Relaxed structures: KNbO3

The amount of S in KNbO3 was varied, by putting it in place of one O atom (5-fold site) in cells of 40, 20 and 10 atoms. In each cell the atoms and the lattice relaxed.

KNbO3 (Amm2), relaxed in r2SCAN+rVV10:
{"group": "Amm2", "cell": {"a": 3.962, "b": 5.688, "c": 5.709}, "sites": [["K", "2a", 0, 0, 0.996], ["Nb", "2b", 0.5, 0, 0.4823], ["O", "2a", 0, 0, 0.5164], ["O", "4e", 0.5, 0.2476, 0.2641]]}

KNbO3 (Amm2), relaxed in LC-ωPBE:
{"group": "Amm2", "cell": {"a": 3.937, "b": 5.696, "c": 5.73}, "sites": [["K", "2a", 0, 0, 0.9942], ["Nb", "2b", 0.5, 0, 0.4774], ["O", "2a", 0, 0, 0.5184], ["O", "4e", 0.5, 0.2441, 0.2665]]}

S substituting for O (5-fold site) in KNbO3 (Amm2), 4.17% S, relaxed in r2SCAN (doubtful: the cells may differ in a second way, such as a distortion that only some of them made, so their differences needn't come from the stated change):
40
Lattice="-0.0156 5.6532 -5.6644 -0.0156 -5.6532 -5.6644 -8.4425 5.6532 -0.0223" pbc="T T T"
K -8.404 5.651 -11.299
O -2.151 1.4 -10
O -6.425 4.236 -10.015
O -4.404 5.651 -8.599
Nb -1.977 -0.002 -8.458
O -0.075 -0.002 -8.548
K -4.184 2.793 -8.515
K -8.393 2.902 -8.514
Nb -6.313 5.651 -8.473
K -8.393 8.4 -8.514
O -2.138 -1.414 -7.181
O -6.24 1.416 -7.179
O -2.138 1.41 -7.181
O -6.408 4.245 -7.187
O -6.408 7.057 -7.187
O -2.37 4.237 -7.145
K -8.386 5.651 -5.8
O -0.147 -2.815 -5.708
K -4.166 -0.002 -5.691
O -4.329 2.814 -5.724
O -0.147 2.81 -5.708
O -4.329 8.488 -5.724
Nb -1.994 -2.812 -5.598
Nb -6.154 2.835 -5.618
Nb -1.994 2.808 -5.598
K -4.187 5.651 -5.624
Nb -6.154 8.467 -5.618
O -6.409 1.413 -4.35
O -6.244 4.236 -4.354
O -6.244 7.066 -4.354
O -2.309 -1.444 -4.348
O -2.309 1.439 -4.348
O -2.135 4.249 -4.336
S -0.057 -0.002 -2.922
K -4.168 2.856 -2.85
O -4.165 5.651 -2.901
Nb -6.029 5.651 -2.762
Nb -2.342 -0.002 -2.724
O -2.354 1.412 -1.48
O -6.224 4.233 -1.515

S substituting for O (5-fold site) in KNbO3 (Amm2), 4.17% S, relaxed in PBEsol (doubtful: the cells may differ in a second way, such as a distortion that only some of them made, so their differences needn't come from the stated change):
40
Lattice="-0.0099 5.6381 -5.6475 -0.0099 -5.6381 -5.6475 -8.357 5.6381 -0.0139" pbc="T T T"
O -2.111 1.395 -9.963
O -6.352 4.224 -9.975
O -4.348 5.636 -8.574
O -0.044 -0.002 -8.529
K -4.141 2.791 -8.485
K -8.311 2.883 -8.48
K -8.311 8.389 -8.48
Nb -1.974 -0.002 -8.439
Nb -6.288 5.636 -8.448
O -2.101 -1.412 -7.152
O -2.101 1.407 -7.152
O -6.337 4.23 -7.152
O -6.337 7.042 -7.152
O -6.164 1.414 -7.147
O -2.327 4.221 -7.115
K -8.306 5.636 -5.767
O -0.116 -2.807 -5.693
K -4.129 -0.002 -5.664
O -4.262 2.807 -5.704
O -0.116 2.803 -5.693
Nb -1.975 -2.804 -5.587
K -8.309 -0.002 -5.624
Nb -6.099 2.831 -5.602
Nb -1.975 2.8 -5.587
K -4.144 5.636 -5.609
Nb -6.099 8.441 -5.602
O -2.275 -1.437 -4.326
O -6.342 1.409 -4.327
O -2.275 1.432 -4.326
O -6.169 4.228 -4.329
O -2.101 4.239 -4.315
O -6.169 7.043 -4.329
S -0.045 -0.002 -2.919
O -4.096 5.636 -2.893
K -4.131 2.843 -2.837
Nb -5.977 5.636 -2.756
Nb -2.341 -0.002 -2.723
O -2.317 1.412 -1.467
O -6.154 4.22 -1.5
O -4.252 2.827 -0.056

S substituting for O (5-fold site) in KNbO3 (Amm2), 4.17% S, relaxed in r2SCAN+rVV10 (doubtful: the cells may differ in a second way, such as a distortion that only some of them made, so their differences needn't come from the stated change):
40
Lattice="-0.0119 5.6379 -5.6483 -0.0119 -5.6379 -5.6483 -8.3806 5.6379 -0.0167" pbc="T T T"
K -8.343 5.636 -11.268
O -2.125 1.396 -9.965
O -6.373 4.224 -9.977
O -4.364 5.636 -8.575
O -0.057 -0.002 -8.529
K -4.155 2.79 -8.49
K -8.335 2.89 -8.485
Nb -6.284 5.636 -8.452
K -8.335 8.381 -8.485
Nb -1.971 -0.002 -8.441
O -2.114 -1.412 -7.153
O -6.187 1.413 -7.15
O -2.114 1.408 -7.153
O -6.357 4.23 -7.155
O -6.357 7.041 -7.155
O -2.341 4.222 -7.117
K -8.328 5.636 -5.777
O -0.124 -2.807 -5.692
K -4.141 -0.002 -5.672
O -4.282 2.807 -5.705
O -0.124 2.803 -5.692
Nb -1.979 -2.802 -5.588
Nb -6.114 2.831 -5.605
Nb -1.979 2.798 -5.588
K -4.158 5.636 -5.614
Nb -6.114 8.44 -5.605
O -2.288 -1.437 -4.329
O -6.361 1.409 -4.328
O -2.288 1.433 -4.329
O -6.191 4.228 -4.331
O -2.113 4.238 -4.317
O -6.191 7.043 -4.331
S -0.049 -0.002 -2.914
O -4.116 5.636 -2.893
K -4.143 2.844 -2.842
Nb -5.987 5.636 -2.758
Nb -2.334 -0.002 -2.722
O -2.329 1.412 -1.469
O -6.175 4.221 -1.502
O -4.27 2.826 -0.056

S substituting for O (5-fold site) in KNbO3 (Amm2), 4.17% S, relaxed in LC-ωPBE (doubtful: the cells may differ in a second way, such as a distortion that only some of them made, so their differences needn't come from the stated change):
40
Lattice="-0.0209 5.6416 -5.6659 -0.0209 -5.6416 -5.6659 -8.3699 5.6416 -0.0303" pbc="T T T"
O -2.142 1.407 -10.019
O -6.367 4.217 -10.037
O -0.086 -0.002 -8.563
K -4.161 2.784 -8.513
K -8.333 2.882 -8.515
K -8.333 8.397 -8.515
Nb -1.969 -0.002 -8.43
Nb -6.27 5.639 -8.448
O -2.121 -1.4 -7.201
O -6.186 1.401 -7.199
O -2.121 1.395 -7.201
O -6.351 4.25 -7.214
O -2.354 4.246 -7.162
O -6.351 7.029 -7.214
K -8.327 5.639 -5.799
O -0.159 -2.806 -5.715
K -8.325 -0.002 -5.658
K -4.139 -0.002 -5.685
O -4.302 2.809 -5.74
O -0.159 2.802 -5.715
Nb -1.983 -2.809 -5.569
Nb -6.104 2.827 -5.594
Nb -1.983 2.805 -5.569
K -4.162 5.639 -5.61
Nb -6.104 8.452 -5.594
O -2.286 -1.453 -4.363
O -6.346 1.42 -4.371
O -2.286 1.448 -4.363
O -6.19 4.216 -4.376
O -2.121 4.23 -4.353
O -6.19 7.063 -4.376
O -4.352 -0.002 -2.956
S -0.06 -0.002 -2.949
O -4.137 5.639 -2.913
K -4.14 2.853 -2.847
Nb -2.34 -0.002 -2.693
Nb -5.982 5.639 -2.736
O -2.333 1.391 -1.496
O -6.165 4.236 -1.533
O -4.281 2.828 -0.074

S substituting for O (5-fold site) in KNbO3 (Amm2), 8.33% S, relaxed in r2SCAN (doubtful: the cells may differ in a second way, such as a distortion that only some of them made, so their differences needn't come from the stated change):
20
Lattice="4.5132 5.6055 0.0144 4.5132 -5.6055 0.0144 4.4935 0 -5.5951" pbc="T T T"
Nb 6.958 -2.793 -5.526
K 4.613 0.007 -5.508
Nb 6.958 2.807 -5.526
O 6.549 -1.413 -4.252
O 6.549 1.426 -4.252
O 11.311 -1.373 -4.223
O 11.311 1.386 -4.223
K 4.61 -2.72 -2.781
O 4.421 0.007 -2.816
S 8.928 0.007 -2.785
K 4.61 2.733 -2.781
Nb 2.543 0.007 -2.749
Nb 6.649 0.007 -2.702
O 2.313 -1.402 -1.461
O 6.827 -4.19 -1.447
O 6.525 -1.407 -1.413
O 6.525 1.42 -1.413
O 4.264 -2.783 0.012
K 4.604 0.007 -0.049
O 4.264 2.796 0.012

S substituting for O (5-fold site) in KNbO3 (Amm2), 8.33% S, relaxed in PBEsol (doubtful: the cells may differ in a second way, such as a distortion that only some of them made, so their differences needn't come from the stated change):
20
Lattice="4.4497 5.595 0.0102 4.4497 -5.595 0.0102 4.4355 0 -5.5876" pbc="T T T"
Nb 6.857 -2.79 -5.528
K 4.536 0.007 -5.511
Nb 6.857 2.803 -5.528
O 6.465 -1.408 -4.243
O 11.16 -1.371 -4.219
O 6.465 1.422 -4.243
O 11.16 1.384 -4.219
K 4.534 -2.724 -2.779
Nb 2.488 0.007 -2.75
O 4.385 0.007 -2.819
S 8.822 0.007 -2.791
K 4.534 2.737 -2.779
Nb 6.53 0.007 -2.714
O 2.285 -1.4 -1.454
O 2.285 1.413 -1.454
O 6.442 -1.408 -1.411
O 6.442 1.421 -1.411
O 4.229 -2.78 0.006
K 4.527 0.007 -0.047
O 4.229 2.793 0.006

S substituting for O (5-fold site) in KNbO3 (Amm2), 8.33% S, relaxed in r2SCAN+rVV10 (doubtful: the cells may differ in a second way, such as a distortion that only some of them made, so their differences needn't come from the stated change):
20
Lattice="4.4414 5.603 0.0119 4.4414 -5.603 0.0119 4.4251 0 -5.5955" pbc="T T T"
Nb 6.843 -2.794 -5.528
K 4.52 0.007 -5.514
Nb 6.843 2.807 -5.528
O 6.454 -1.412 -4.251
O 6.454 1.425 -4.251
O 11.14 -1.373 -4.225
O 11.14 1.386 -4.225
K 4.517 -2.724 -2.783
O 4.377 0.007 -2.827
S 8.803 0.007 -2.791
K 4.516 2.737 -2.783
Nb 2.483 0.007 -2.748
Nb 6.516 0.007 -2.706
O 2.287 -1.402 -1.459
O 2.287 1.415 -1.459
O 6.426 -1.408 -1.413
O 6.426 1.421 -1.413
O 4.227 -2.785 0.007
K 4.509 0.007 -0.048
O 4.227 2.798 0.007

S substituting for O (5-fold site) in KNbO3 (Amm2), 8.33% S, relaxed in LC-ωPBE (doubtful: the cells may differ in a second way, such as a distortion that only some of them made, so their differences needn't come from the stated change):
20
Lattice="4.4905 5.586 0.0222 4.4905 -5.586 0.0222 4.4612 0 -5.5763" pbc="T T T"
Nb 6.919 -2.785 -5.47
K 4.58 0.007 -5.492
Nb 6.919 2.798 -5.47
O 6.521 -1.412 -4.247
O 11.247 -1.369 -4.215
O 6.521 1.425 -4.247
O 11.247 1.382 -4.215
K 4.578 -2.722 -2.762
O 4.389 0.007 -2.809
S 8.877 0.007 -2.763
K 4.578 2.735 -2.762
Nb 2.532 0.007 -2.707
Nb 6.607 0.007 -2.648
O 6.8 -4.18 -1.455
O 2.31 -1.393 -1.477
O 6.488 -1.39 -1.421
O 6.488 1.403 -1.421
O 4.229 -2.769 0.019
K 4.567 0.007 -0.02
O 4.229 2.782 0.019

S substituting for O (5-fold site) in KNbO3 (Amm2), 16.7% S, relaxed in r2SCAN:
10
Lattice="4.3814 2.8845 -2.9445 4.3814 -2.8845 2.9445 4.3814 -2.8845 -2.9445" pbc="T T T"
O 4.381 0 -2.935
K 8.763 -2.884 -2.769
Nb 6.405 0 -2.719
O 6.63 -1.387 -1.545
O 6.63 1.387 -1.545
S 4.381 -2.884 -0.371
Nb 6.739 -2.884 0.226
O 6.514 -4.271 1.399
O 6.514 -1.498 1.399
K 4.381 -2.884 2.699

S substituting for O (5-fold site) in KNbO3 (Amm2), 16.7% S, relaxed in PBEsol:
10
Lattice="4.3725 2.8575 -2.9101 4.3725 -2.8575 2.9101 4.3725 -2.8575 -2.9101" pbc="T T T"
O 4.372 0 -2.892
K 8.745 -2.858 -2.747
Nb 6.393 0 -2.706
O 6.619 -1.387 -1.516
O 6.619 1.387 -1.516
S 4.372 -2.858 -0.366
Nb 6.725 -2.858 0.204
O 6.498 -4.245 1.394
O 6.498 -1.47 1.394
K 4.372 -2.858 2.661

S substituting for O (5-fold site) in KNbO3 (Amm2), 16.7% S, relaxed in r2SCAN+rVV10:
10
Lattice="4.3775 2.8636 -2.9203 4.3775 -2.8636 2.9203 4.3775 -2.8636 -2.9203" pbc="T T T"
O 4.377 0 -2.9
K 8.755 -2.864 -2.751
Nb 6.4 0 -2.707
O 6.632 -1.387 -1.525
O 6.632 1.387 -1.525
S 4.377 -2.864 -0.372
Nb 6.732 -2.864 0.213
O 6.5 -4.251 1.395
O 6.5 -1.476 1.395
K 4.377 -2.864 2.669

S substituting for O (5-fold site) in KNbO3 (Amm2), 16.7% S, relaxed in HSE06:
10
Lattice="4.3617 2.8938 -2.9603 4.3617 -2.8938 2.9603 4.3617 -2.8938 -2.9603" pbc="T T T"
K 8.723 -2.894 -2.778
Nb 6.373 0 -2.715
O 6.591 -1.375 -1.562
O 6.591 1.375 -1.562
S 4.362 -2.894 -0.377
O 8.723 -2.894 -0.003
Nb 6.712 -2.894 0.245
O 6.494 -4.269 1.399
O 6.494 -1.519 1.399
K 4.362 -2.894 2.72

S substituting for O (5-fold site) in KNbO3 (Amm2), 16.7% S, relaxed in LC-ωPBE:
10
Lattice="4.355 2.8808 -2.948 4.355 -2.8808 2.948 4.355 -2.8808 -2.948" pbc="T T T"
K 8.71 -2.881 -2.772
Nb 6.362 0 -2.7
O 6.581 -1.368 -1.557
O 6.581 1.368 -1.557
S 4.355 -2.881 -0.371
O 8.71 -2.881 -0.002
Nb 6.703 -2.881 0.249
O 6.484 -4.249 1.391
O 6.484 -1.513 1.391
K 4.355 -2.881 2.71
